Relaxed structures: MnCo2Ge

The amount of Si in MnCo2Ge was varied, by putting it in place of one Ge atom in cells of 32 and 16 atoms. In each cell the atoms and the lattice relaxed.

MnCo2Ge (P4/mmm), spin-polarized, relaxed in HSEsol:
{"group": "P4/mmm", "cell": {"a": 3.948, "c": 2.963}, "sites": [["Co", "2e", 0, 0.5, 0.5], ["Ge", "1c", 0.5, 0.5, 0], ["Mn", "1a", 0, 0, 0]]}

Si substituting for Ge in MnCo2Ge (P4/mmm), 12.5% Si, spin-polarized, relaxed in PBEsol:
{"group": "I4/mmm", "cell": {"a": 7.791, "c": 11.927}, "sites": [["Co", "16n", 0, 0.247, 0.3771], ["Co", "16n", 0, 0.2503, 0.1251], ["Ge", "2a", 0, 0, 0], ["Ge", "4c", 0, 0.5, 0], ["Ge", "4d", 0, 0.5, 0.25], ["Ge", "4e", 0, 0, 0.2508], ["Mn", "8f", 0.25, 0.25, 0.25], ["Mn", "8h", 0.2495, 0.2495, 0.5], ["Si", "2b", 0, 0, 0.5]]}

Si substituting for Ge in MnCo2Ge (P4/mmm), 12.5% Si, spin-polarized, relaxed in r2SCAN:
{"group": "I4/mmm", "cell": {"a": 7.897, "c": 11.814}, "sites": [["Co", "16n", 0, 0.2469, 0.123], ["Co", "16n", 0, 0.2503, 0.3749], ["Ge", "2b", 0, 0, 0.5], ["Ge", "4c", 0, 0.5, 0], ["Ge", "4d", 0, 0.5, 0.25], ["Ge", "4e", 0, 0, 0.249], ["Mn", "8f", 0.25, 0.25, 0.25], ["Mn", "8h", 0.2495, 0.2495, 0], ["Si", "2a", 0, 0, 0]]}

Si substituting for Ge in MnCo2Ge (P4/mmm), 25% Si, spin-polarized, relaxed in PBEsol:
{"group": "I4/mmm", "cell": {"a": 7.777, "c": 5.947}, "sites": [["Co", "16n", 0, 0.2472, 0.2552], ["Ge", "2a", 0, 0, 0], ["Ge", "4c", 0, 0.5, 0], ["Mn", "8h", 0.2491, 0.2491, 0], ["Si", "2b", 0, 0, 0.5]]}

Si substituting for Ge in MnCo2Ge (P4/mmm), 25% Si, spin-polarized, relaxed in r2SCAN:
{"group": "I4/mmm", "cell": {"a": 7.881, "c": 5.89}, "sites": [["Co", "16n", 0, 0.2472, 0.2545], ["Ge", "2a", 0, 0, 0], ["Ge", "4c", 0, 0.5, 0], ["Mn", "8h", 0.2495, 0.2495, 0], ["Si", "2b", 0, 0, 0.5]]}

Si substituting for Ge in MnCo2Ge (P4/mmm), 25% Si, spin-polarized, relaxed in HSEsol (doubtful: the cells may differ in a second way, such as a distortion that only some of them made, so their differences needn't come from the stated change):
{"group": "I4/mmm", "cell": {"a": 7.824, "c": 5.993}, "sites": [["Co", "16n", 0, 0.2451, 0.2558], ["Ge", "2a", 0, 0, 0], ["Ge", "4c", 0, 0.5, 0], ["Mn", "8h", 0.2492, 0.2492, 0.5], ["Si", "2b", 0, 0, 0.5]]}
